Relaxed structures: NiCuAl

One point defect at a time was put into NiCuAl: Cu-on-Ni antisite; Ni-on-Cu antisite. The perfect cell has 27 atoms. Its lattice was held, and the atoms relaxed.

A neutral Cu-on-Ni antisite in NiCuAl (P3m1), 27-atom cell, relaxed in PBEsol (Quantum ESPRESSO):
{"group": "R3m", "cell": {"a": 7.926, "c": 17.87}, "sites": [["Al", "9b", 0.2217, 0.4433, 0.4416], ["Al", "9b", 0.2221, 0.1111, 0.1078], ["Al", "9b", 0.2222, 0.1111, 0.4417], ["Cu", "3a", 0, 0, 0.6641], ["Cu", "9b", 0.1069, 0.5534, 0.2231], ["Cu", "9b", 0.1109, 0.2218, 0.2238], ["Cu", "9b", 0.111, 0.5555, 0.5571], ["Ni", "3a", 0, 0, 0.0018], ["Ni", "3a", 0, 0, 0.3357], ["Ni", "18c", 0.0015, 0.3338, 0.0022]]}

A neutral Ni-on-Cu antisite in NiCuAl (P3m1), 27-atom cell, relaxed in PBEsol (Quantum ESPRESSO):
{"group": "R3m", "cell": {"a": 7.926, "c": 17.87}, "sites": [["Al", "9b", 0.1107, 0.2215, 0.8864], ["Al", "9b", 0.111, 0.5555, 0.8857], ["Al", "9b", 0.111, 0.222, 0.5527], ["Cu", "3a", 0, 0, 0.3348], ["Cu", "3a", 0, 0, 0.6683], ["Cu", "18c", 0.0012, 0.3345, 0.6682], ["Ni", "3a", 0, 0, 0.9965], ["Ni", "9b", 0.2187, 0.1093, 0.1124], ["Ni", "9b", 0.222, 0.444, 0.4467], ["Ni", "9b", 0.2222, 0.4444, 0.1132]]}
